Computed properties of PtCoGa (C2/m)

PtCoGa was modelled from PtNiGa (C2/m) by replacing Ni by Co.

PBEsol: plane-wave DFT (our DFT code), gave the structure
MACE-MPA-0: machine-learned potential, relaxed for itself
r2SCAN: meta-GGA DFT (VASP), at the PBEsol geometry
TM: meta-GGA DFT (VASP), at the PBEsol geometry

Computing times, on virtual CPUs of a shared AMD EPYC server
Method | k-points | One run
PBEsol (our DFT code) | 11×11×8 | 2.2 min on 1 CPU
r2SCAN (VASP) | 11×11×8 | not given
TM (VASP) | 11×11×8 | not given
MACE-MPA-0 | n/a | under 1 s on 1 CPU
PBEsol+DMFT (w2dynamics) | 10×10×6 | not given
One run is the wall time to compute the 6-atom cell from scratch, at fixed geometry with those k-points, plus any analysis of its bands, orbitals and charges, which differs between methods. DMFT's k-points and times are for primitive cells, which can have fewer atoms, and one run covers its bands and all the iterations of its loop.

TM is Tao and Mo's meta-GGA, which comes from an expansion of the density matrix. The density of states is a broadened average over interpolated bands, and can be 20% or more from the value at the Fermi level itself. The spins were started parallel, and another order may lie lower.

Property | Method and value
Formation energy (eV/atom) | PBEsol gives −0.340, MACE-MPA-0 gives −0.339
Spin moment per atom (μB) | PBEsol gives 0.36, r2SCAN gives 0.46, TM gives 0.38
Volume per atom (Å³) | PBEsol gives 13.08, MACE-MPA-0 gives 13.67
Bulk modulus (GPa) | PBEsol gives 206, MACE-MPA-0 gives 175
Density of states at E_F (states/eV per atom) | PBEsol gives 0.97, r2SCAN gives 0.56, TM gives 0.58
Shear modulus (GPa) | PBEsol gives 70, MACE-MPA-0 gives 53
Debye temperature from elasticity (K) | PBEsol gives 321, MACE-MPA-0 gives 282

It has no band gap in PBEsol, and the states at the Fermi level are mainly Co d. The hybrid HSEsol in our DFT code has no result, as it relaxes the parent to another structure. The hybrid HSE06 in our DFT code has no result, as it relaxes the parent to another structure. Dynamical mean-field theory (PBEsol+DMFT in w2dynamics; U = 7.3 eV and J = 0.88 eV on Co d) describes the paramagnet at 600 K. Such results depend on U and J. The paramagnet is a metal whose quasiparticles are damped, so its mass enhancement is rough. It has a mass enhancement of 2.7 and unscreened d moments of up to 1.1 μB.

At 0 K, PBEsol finds no imaginary vibration at the zone centre.

The crystal is monoclinic (C2/m). Its primitive cell in POSCAR format:
PtCoGa
1.0
4.0801 -1.8905 0.0125
4.0801 1.8905 0.0125
-1.1986 0 5.0849
Co Ga Pt
2 2 2
Direct
0 0 0
0 0 0.5
0.3536 0.3536 0.6892
0.6464 0.6464 0.3108
0.3253 0.3253 0.1887
0.6747 0.6747 0.8113